In3Ga3P4As2 (C222)

This crystal was modelled from In3P2As (P-4m2; itself made from InP by substitution) by rearranging the P and As atoms into a pattern of space group I-4m2, then making a 1 + 1 superlattice of In and Ga (110) planes ({100} on the underlying cubic axes).

The geometry is from HSE06 (VASP, 450 eV cutoff) under symmetry constraints. Values from r2SCAN (VASP) follow a separate relaxation.

Computing times, on virtual CPUs of a shared AMD EPYC server
Method | k-points | One run
HSE06 (VASP) | 2×2×2 | not given
r2SCAN (VASP) | 4×4×4 | not given
MS2 (GPAW) | 4×4×4 | 8.8 min on 6 CPUs
TASK (VASP) | 4×4×4 | not given
r2SCAN0 (VASP) | 2×3×3 | not given
G0W0@r2SCAN (VASP) | 3×3×3 | not given
evGW@r2SCAN (VASP) | 2×2×2 | not given
One run is the wall time to compute the 12-atom cell from scratch, at fixed geometry with those k-points, plus any analysis of its bands, orbitals and charges, which differs between methods. Semilocal runs correct the energies, forces and stresses of HSE06 (VASP) for a coarse k-mesh, and a single run's time leaves them out.

The formation energy's elemental references include orthorhombic P. The HSE06 k-mesh is coarse, which can put its gap about 0.1 eV off.

The crystal is orthorhombic (C222). Its primitive cell in fractional coordinates:
a, b, c = 5.779, 5.728, 9.068 Å; α, β, γ = 108.41°, 90°, 90°
P 0.9801 0.6602 0.3215
P 0.5199 0.1613 0.3215
P 0.9801 0.9984 0.9957
P 0.5199 0.4973 0.9957
As 0.9797 0.3293 0.6586
As 0.5203 0.8293 0.6586
Ga 0.75 0.6669 0.8338
Ga 0.75 0.9917 0.4834
Ga 0.75 0.3293 0.1586
In 0.25 0.166 0.8319
In 0.25 0.4927 0.4854
In 0.25 0.8293 0.1586

Property | Method and value
Band gap (eV) | HSE06 gives 1.39, r2SCAN gives 0.97
Formation energy (eV/atom) | HSE06 gives −0.391, r2SCAN gives −0.407
Volume per atom (Å³) | HSE06 gives 23.73, r2SCAN gives 23.73

In HSE06 the gap is direct in this ordered cell; the valence edge is mainly P p and As p; the conduction edge is mainly Ga s and P s. evGW@r2SCAN tends to overestimate gaps. The self-consistent evGW@r2SCAN in the program VASP gives a band gap of 1.47 eV. r2SCAN0 typically makes a semiconductor's gap 0.7 eV too wide. The hybrid r2SCAN0 in the program VASP disagrees on the band gap, giving 2.11 eV. LDA in the program GPAW disagrees on the band gap, giving 0.36 eV. The tight-binding model GFN1-xTB has no result, as it failed a test of convergence.

At 0 K, the machine-learned potential MACE-MPA-0 finds no imaginary vibration in a supercell of 48 atoms.